Computed properties of Fe2AgGa3 (P4/mmm)

Fe2AgGa3 was derived from Fe2AgAl3 (P4/mmm) by replacing Al by Ga.

Method
PBEsol: plane-wave DFT (our DFT code), gave the structure
HSE06: hybrid DFT (our DFT code), relaxed for itself
MACE-MPA-0: machine-learned potential, relaxed for itself

Computing times, on virtual CPUs of a shared AMD EPYC server
Method | k-points | One run
PBEsol (our DFT code) | 13×13×4 | 60 s on 1 CPU
r2SCAN (GPAW) | 13×13×4 | not given
HSE06 (our DFT code) | 11×11×3 | 66 s on 8 CPUs
HSE03 (our DFT code) | 11×11×3 | 89 s on 8 CPUs
MACE-MPA-0 | n/a | under 1 s on 1 CPU
PBEsol+DMFT (w2dynamics) | 16×16×6 | not given
One run is the wall time to compute the 6-atom cell from scratch, at fixed geometry with those k-points, plus any analysis of its bands, orbitals and charges, which differs between methods. DMFT's k-points and times are for primitive cells, which can have fewer atoms, and one run covers its bands and all the iterations of its loop.

HSE06 tends to make a metal's bands too wide and its moments too large, so a GGA is often nearer to measurement. The density of states is a broadened average over interpolated bands, and can be 20% or more from the value at the Fermi level itself. Bulk Fe2AgGa3 was computed with parallel spins. At its relaxed geometry under PBEsol, one antiparallel start ends within 15 meV per magnetic atom, so the true order is left open.

Structure
data_Fe2AgGa3
_symmetry_space_group_name_H-M 'P4/mmm'
_symmetry_Int_Tables_number 123
_cell_length_a 2.834
_cell_length_b 2.834
_cell_length_c 9.805
_cell_angle_alpha 90
_cell_angle_beta 90
_cell_angle_gamma 90
loop_
_atom_site_label
_atom_site_fract_x
_atom_site_fract_y
_atom_site_fract_z
Ga1 0.5 0.5 0.5
Ga2 0.5 0.5 0.2083
Fe1 0 0 0.3511
Ag1 0 0 0

Properties
Property | PBEsol | HSE06 | MACE-MPA-0
Formation energy (eV/atom) | −0.076 | n/a | −0.018
Spin moment per atom (μB) | 0.13 | 0.83 | n/a
Volume per atom (Å³) | 13.12 | n/a | 13.92
Bulk modulus (GPa) | 146 | n/a | 104
Density of states at E_F (states/eV per atom) | 0.80 | 0.25 | n/a
Shear modulus (GPa) | 53 | n/a | 24

It has no band gap in PBEsol, and the states at the Fermi level are mainly Fe d. It has none in HSE06 or HSE03 either. Dynamical mean-field theory (PBEsol+DMFT in w2dynamics; U = 6.6 eV and J = 0.82 eV on Fe d) describes the paramagnet at 600 K. Such results depend on U and J. The paramagnet is a Fermi liquid. It has a mass enhancement of 1.7 and no large unscreened d moment.

Stability
At 0 K, PBEsol finds no imaginary vibration at the zone centre, though MACE-MPA-0 finds it unstable, with imaginary vibration in a supercell of 24 atoms (down to 37i cm⁻¹).